Hexagonal SrVGe3O9 from first principles

The starting structure is that of BaSnSi3O9 (P-6c2), with Sn replaced by V, Si replaced by Ge, and Ba replaced by Sr.

VASP relaxed the atoms and the lattice in PBE+U, with PBE PAW potentials (O, V_pv, Ge_d, Sr_sv), a 520 eV cutoff, Gaussian smearing of 0.05 eV, U = 3.25 eV on V d and 4×4×2 k-points along the computed cell's own vectors. r2SCAN was run once at that geometry, with no U, from the same starting spins. The spins are collinear and spin–orbit coupling is left out, so no moment has an orbital part. An atom's moment is the part within a sphere round it, so the atoms' moments needn't add up to the cell's. In a test, such moments on V to Ni lay typically 0.2 to 0.4 μB from measured ordered moments. In a test, a search of spin orders like the one below ended with antiparallel spins for three in four known antiferromagnets, and with parallel ones for seven in eight ferromagnets.

Computing times, on virtual CPUs of a shared server
Method | k-points | Work | Runs | Total CPU time
PBE+U (VASP) | 4×4×2 | 1 cell of 28 atoms, relaxed | 5 | 1.8 h
r2SCAN (VASP) | 4×4×2 | 1 cell of 28 atoms, fixed geometry | 1 | 54 min
A total includes any relaxation, mostly from another method's geometry, and further runs for band edges, spin states, other properties or references, whose cells and meshes can differ.

The PBE+U formation energy is against the pure elements, each relaxed by the same method but with no U on V. It includes the fitted corrections of Wang et al. (2021) that the Materials Project uses: −0.687 eV for each O and −1.700 eV for each V. In a test on known compounds, such values lay typically 0.05 eV per atom from measured enthalpies, and over 0.18 in one case of ten. It doesn't show whether the crystal is stable against other compounds.

Net spin moment of the 28-atom cell: PBE+U gives 0.00 μB, r2SCAN gives 0.00 μB
Formation energy: PBE+U gives −2.392 eV/atom
Volume: PBE+U gives 14.45 Å³ per atom

In PBE+U the state given has antiparallel spins that cancel, and a gap at the computed k-points. Its spins started with sizes of 3 μB on V. The crystal was first relaxed from a start with parallel spins, and one other pattern of signs was then tried at that geometry. That lay 4 meV per atom of V below the first state, so it was relaxed in its turn and is the one given. The first had parallel spins, with a net moment of 2.00 μB for this cell. So small a difference leaves the true order open. The relaxation kept the symmetry of the atoms and their starting spins. Any distortions of under 0.02 Å were then averaged out.

The crystal is hexagonal (P-6c2). Its 28-atom cell in fractional coordinates:
a, b, c = 6.74, 6.74, 10.286 Å; α, β, γ = 90°, 90°, 120°
O 0.8931 0.5915 0.6042
O 0.4085 0.1069 0.3958
O 0.4085 0.3017 0.6042
O 0.6983 0.1069 0.6042
O 0.4085 0.3017 0.8958
O 0.6983 0.1069 0.8958
O 0.8931 0.5915 0.8958
O 0.6983 0.5915 0.1042
O 0.8931 0.3017 0.1042
O 0.8931 0.3017 0.3958
O 0.6135 0.8793 0.25
O 0.2658 0.3865 0.25
O 0.1207 0.7342 0.25
O 0.1207 0.3865 0.75
O 0.2658 0.8793 0.75
O 0.6135 0.7342 0.75
O 0.4085 0.1069 0.1042
O 0.6983 0.5915 0.3958
V 0.6667 0.3333 0.5
V 0.6667 0.3333 0
Ge 0.408 0.4374 0.75
Ge 0.5626 0.9706 0.75
Ge 0.0294 0.592 0.75
Ge 0.0294 0.4374 0.25
Ge 0.5626 0.592 0.25
Ge 0.408 0.9706 0.25
Sr 0 0 0.5
Sr 0 0 0

Spin moments in μB, in the same order of atoms:
PBE+U: −0.01 −0.01 −0.01 −0.01 0.01 0.01 0.01 0.01 0.01 −0.01 0.00 0.00 0.00 0.00 0.00 0.00 0.01 −0.01 1.01 −1.01 0.00 0.00 0.00 0.00 0.00 0.00 0.00 0.00
r2SCAN: −0.01 −0.01 −0.01 −0.01 0.01 0.01 0.01 0.01 0.01 −0.01 0.00 0.00 0.00 0.00 0.00 0.00 0.01 −0.01 0.99 −0.99 0.00 0.00 0.00 0.00 0.00 0.00 0.00 0.00